Trigonal Ta3V2Mo4 from first principles

Ta3V2Mo4 was modelled from Ta3W2Mo4 (P-3m1) by replacing W by V.

Method
r2SCAN: meta-GGA DFT, gave the structure
HSE06: hybrid DFT, relaxed for itself
MACE-MPA-0: machine-learned potential, relaxed for itself

Computing times, on virtual CPUs of a shared Intel Xeon server
Method | k-points | One run
r2SCAN | 9×9×4 | 80 s on 1 CPU
r2SCAN (second run) | 9×9×4 | 64 s on 1 CPU
HSE06 | 9×9×4 | 69 s on 8 CPUs
MACE-MPA-0 | n/a | under 1 s on 1 CPU
One run is the wall time to compute the 9-atom cell from scratch, at fixed geometry with those k-points, plus any analysis of its bands, orbitals and charges, which differs between methods.

HSE06 tends to make a metal's bands too wide and its moments too large, so a GGA is often nearer to measurement. The density of states is a broadened average over interpolated bands, and can be 20% or more from the value at the Fermi level itself.

Structure
data_Ta3V2Mo4
_symmetry_space_group_name_H-M 'P-3m1'
_symmetry_Int_Tables_number 164
_cell_length_a 4.476
_cell_length_b 4.476
_cell_length_c 8.194
_cell_angle_alpha 90
_cell_angle_beta 90
_cell_angle_gamma 120
loop_
_atom_site_label
_atom_site_fract_x
_atom_site_fract_y
_atom_site_fract_z
Mo1 0 0 0.3332
Mo2 0.3333 0.6667 0.1089
Ta1 0 0 0
Ta2 0.3333 0.6667 0.4358
V1 0.6667 0.3333 0.2161

Properties
Property | Method and value
Formation energy (eV/atom) | r2SCAN gives −0.102, HSE06 gives −0.101, MACE-MPA-0 gives −0.103
Volume per atom (Å³) | r2SCAN gives 15.79, HSE06 gives 15.64, MACE-MPA-0 gives 16.08
Bulk modulus (GPa) | MACE-MPA-0 gives 260
Density of states at E_F (states/eV per atom) | r2SCAN gives 0.81, HSE06 gives 0.70

It has no band gap in r2SCAN, and the states at the Fermi level are mainly Mo d, Ta d and V d. It has none in HSE06 either.

Stability
At 0 K, MACE-MPA-0 finds no imaginary vibration in a supercell of 72 atoms.